Relaxed structures: Cu3SbS4

In Cu3SbS4, one Sb atom in 4 was replaced by Si, Sn or W. All runs used one cell of 32 atoms, in which the atoms and the lattice relaxed.

Cu3SbS4 (I-42m), relaxed in PBEsol (GPAW):
{"group": "I-42m", "cell": {"a": 5.348, "c": 10.669}, "sites": [["Cu", "2b", 0, 0, 0.5], ["Cu", "4d", 0, 0.5, 0.25], ["S", "8i", 0.2348, 0.2348, 0.3669], ["Sb", "2a", 0, 0, 0]]}

Si substituting for Sb in Cu3SbS4 (I-42m), 1 in 4, relaxed in PBEsol (GPAW):
{"group": "I-4m2", "cell": {"a": 7.486, "c": 21.183}, "sites": [["Cu", "4e", 0, 0, 0.2536], ["Cu", "4f", 0, 0.5, 0.0003], ["Cu", "16j", 0.2439, 0.2454, 0.8776], ["S", "8i", 0, 0.2319, 0.1843], ["S", "8i", 0, 0.24, 0.9417], ["S", "8i", 0, 0.2402, 0.6804], ["S", "8i", 0, 0.2648, 0.4332], ["Sb", "2b", 0, 0, 0.5], ["Sb", "2c", 0, 0.5, 0.25], ["Sb", "2d", 0, 0.5, 0.75], ["Si", "2a", 0, 0, 0]]}

Sn substituting for Sb in Cu3SbS4 (I-42m), 1 in 4, relaxed in PBEsol (GPAW):
{"group": "I-4m2", "cell": {"a": 7.55, "c": 21.342}, "sites": [["Cu", "4e", 0, 0, 0.2489], ["Cu", "4f", 0, 0.5, 0.0006], ["Cu", "16j", 0.2493, 0.2504, 0.6248], ["S", "8i", 0, 0.2339, 0.684], ["S", "8i", 0, 0.2358, 0.1827], ["S", "8i", 0, 0.2637, 0.9342], ["S", "8i", 0, 0.2646, 0.4333], ["Sb", "2b", 0, 0, 0.5], ["Sb", "2c", 0, 0.5, 0.25], ["Sb", "2d", 0, 0.5, 0.75], ["Sn", "2a", 0, 0, 0]]}

W substituting for Sb in Cu3SbS4 (I-42m), 1 in 4, relaxed in PBEsol (GPAW):
{"group": "I-4m2", "cell": {"a": 7.547, "c": 21.135}, "sites": [["Cu", "4e", 0, 0, 0.2548], ["Cu", "4f", 0, 0.5, 0.5012], ["Cu", "16j", 0.2453, 0.2481, 0.1239], ["S", "8i", 0, 0.2278, 0.1851], ["S", "8i", 0, 0.2402, 0.6798], ["S", "8i", 0, 0.2442, 0.9393], ["S", "8i", 0, 0.2668, 0.4341], ["Sb", "2b", 0, 0, 0.5], ["Sb", "2c", 0, 0.5, 0.25], ["Sb", "2d", 0, 0.5, 0.75], ["W", "2a", 0, 0, 0]]}
